Relaxed structures: NaMnO2

One point defect at a time was put into NaMnO2: Na vacancy; Mn vacancy. The perfect cell has 32 atoms. Its lattice was held, and the atoms relaxed.

A neutral Na vacancy in NaMnO2 (P-1), 32-atom cell, spin-polarized, relaxed in PBEsol (VASP):
31
Lattice="3.4857 2.8204 5.2316 -5.0514 1.4123 5.4045 2.8527 -7.0803 -0.0465" pbc="T T T"
O 0.897 -1.415 0.912
Na 1.814 -5.648 2.618
Na 1.764 -2.67 2.618
Na -1.026 -1.388 2.657
O -0.035 -5.667 4.202
O 2.815 -4.246 4.177
O -0.044 -2.821 4.216
O -2.904 -1.399 4.258
O 2.738 -1.433 4.251
O 2.594 1.404 4.323
O -0.258 -0.01 4.361
Mn 3.477 -0.017 5.232
Mn 0.628 -4.256 5.3
Mn -2.222 -2.834 5.336
Mn 3.511 -2.845 5.258
Mn 0.661 -1.423 5.294
Mn -2.181 -0.007 5.324
Mn 0.618 1.409 5.317
Mn -2.187 -5.662 5.361
O -1.449 -4.246 6.343
O 4.225 -1.42 6.313
O -1.309 1.412 6.281
O 1.333 -2.858 6.379
O -1.526 -1.433 6.417
O 1.325 -0.012 6.391
O 1.342 2.8 6.382
Na 2.387 -1.429 7.913
Na -0.474 -3.009 7.976
Na -0.524 -0.03 7.975
Na -0.535 2.789 7.982
O 0.55 -1.438 9.513

A neutral Mn vacancy in NaMnO2 (P-1), 32-atom cell, spin-polarized, relaxed in PBEsol (VASP):
{"group": "P-1", "cell": {"a": 6.89, "b": 7.531, "c": 7.634, "alpha": 64.6, "beta": 78.74, "gamma": 73.6}, "sites": [["Mn", "1h", 0.5, 0.5, 0.5], ["Mn", "2i", 0.1267, 0.8776, 0.3704], ["Mn", "2i", 0.243, 0.7533, 0.752], ["Mn", "2i", 0.3666, 0.6368, 0.1258], ["Na", "2i", 0.0571, 0.4351, 0.6922], ["Na", "2i", 0.1858, 0.2992, 0.062], ["Na", "2i", 0.3178, 0.1841, 0.4283], ["Na", "2i", 0.4125, 0.0591, 0.8177], ["O", "2i", 0.0126, 0.7755, 0.6401], ["O", "2i", 0.1386, 0.022, 0.7178], ["O", "2i", 0.1451, 0.6378, 0.016], ["O", "2i", 0.2607, 0.5239, 0.393], ["O", "2i", 0.2832, 0.9053, 0.1337], ["O", "2i", 0.3675, 0.8279, 0.4882], ["O", "2i", 0.3726, 0.4453, 0.761], ["O", "2i", 0.4869, 0.7087, 0.8661]]}
